Relaxed structures: Ru3Ni2Al5

In Ru3Ni2Al5, every Ni atom was replaced by Co or Cu. Each began in the structure of Ru3Ni2Al5, and the atoms and the lattice relaxed within its symmetry.

Ru3Ni2Al5 (P2/m), relaxed in r2SCAN (VASP):
{"group": "P2/m", "cell": {"a": 6.472, "b": 3.02, "c": 6.5, "beta": 90.44}, "sites": [["Al", "1a", 0, 0, 0], ["Al", "2m", 0.2, 0, 0.6017], ["Al", "2m", 0.4048, 0, 0.2002], ["Ni", "2n", 0.0987, 0.5, 0.3089], ["Ru", "1h", 0.5, 0.5, 0.5], ["Ru", "2n", 0.2871, 0.5, 0.9069]]}

Ru3Co2Al5 (P2/m), relaxed in r2SCAN (VASP):
{"group": "P2/m", "cell": {"a": 6.529, "b": 2.944, "c": 6.53, "beta": 90.01}, "sites": [["Al", "1a", 0, 0, 0], ["Al", "2m", 0.2008, 0, 0.3953], ["Al", "2m", 0.4041, 0, 0.8069], ["Co", "2n", 0.3039, 0.5, 0.0978], ["Ru", "1h", 0.5, 0.5, 0.5], ["Ru", "2n", 0.0998, 0.5, 0.7065]]}

Ru3Co2Al5 (P2/m), relaxed in PBEsol (VASP):
{"group": "P2/m", "cell": {"a": 6.517, "b": 2.94, "c": 6.521, "beta": 90.04}, "sites": [["Al", "1a", 0, 0, 0], ["Al", "2m", 0.1929, 0, 0.5952], ["Al", "2m", 0.3948, 0, 0.2008], ["Co", "2n", 0.0976, 0.5, 0.3029], ["Ru", "1h", 0.5, 0.5, 0.5], ["Ru", "2n", 0.2943, 0.5, 0.8992]]}

Ru3Cu2Al5 (P2/m), relaxed in PBEsol (VASP):
{"group": "P2/m", "cell": {"a": 6.476, "b": 3.043, "c": 6.64, "beta": 92.71}, "sites": [["Al", "1a", 0, 0, 0], ["Al", "2m", 0.2028, 0, 0.6003], ["Al", "2m", 0.4146, 0, 0.1938], ["Cu", "2n", 0.1092, 0.5, 0.2961], ["Ru", "1h", 0.5, 0.5, 0.5], ["Ru", "2n", 0.2842, 0.5, 0.9011]]}
